Relaxed structures: Cr2FeAl

Superlattices of Cr2FeAl and Cr2FeGa were built with (001) interfaces. Each has n planes of Al and then n of Ga, and n was varied. Indices refer to the conventional cell of the ordered crystal (Immm). Each stands free: its atoms and lattice relaxed, so the two kinds of layer share one in-plane lattice. The two pure crystals are given unstrained, in the same structure.

Cr2FeAl (Immm), relaxed in PBEsol (VASP):
{"group": "Immm", "cell": {"a": 2.84, "b": 3.884, "c": 8.165}, "sites": [["Al", "2d", 0, 0.5, 0], ["Cr", "4i", 0, 0, 0.2417], ["Fe", "2b", 0, 0.5, 0.5]]}

Cr4Fe2AlGa (Pmmm), 1 + 1 superlattice, relaxed in PBEsol (VASP):
{"group": "Pmmm", "cell": {"a": 2.859, "b": 3.874, "c": 8.146}, "sites": [["Al", "1d", 0.5, 0, 0.5], ["Cr", "2q", 0, 0, 0.2423], ["Cr", "2t", 0.5, 0.5, 0.2575], ["Fe", "1b", 0.5, 0, 0], ["Fe", "1g", 0, 0.5, 0.5], ["Ga", "1e", 0, 0.5, 0]]}

Cr4Fe2AlGa (Pmmn), 2 + 2 superlattice, relaxed in PBEsol (VASP):
{"group": "Pmmn", "origin": 2, "cell": {"a": 2.857, "b": 3.876, "c": 16.3}, "sites": [["Al", "2b", 0.25, 0.75, 0.8749], ["Cr", "2a", 0.25, 0.25, 0.2539], ["Cr", "2a", 0.25, 0.25, 0.4965], ["Cr", "2a", 0.25, 0.25, 0.7538], ["Cr", "2a", 0.25, 0.25, 0.9959], ["Fe", "2b", 0.25, 0.75, 0.125], ["Fe", "2b", 0.25, 0.75, 0.625], ["Ga", "2b", 0.25, 0.75, 0.375]]}

Cr2FeGa (Immm), relaxed in PBEsol (VASP):
{"group": "Immm", "cell": {"a": 2.879, "b": 3.863, "c": 8.127}, "sites": [["Cr", "4i", 0, 0, 0.2431], ["Fe", "2b", 0, 0.5, 0.5], ["Ga", "2d", 0, 0.5, 0]]}
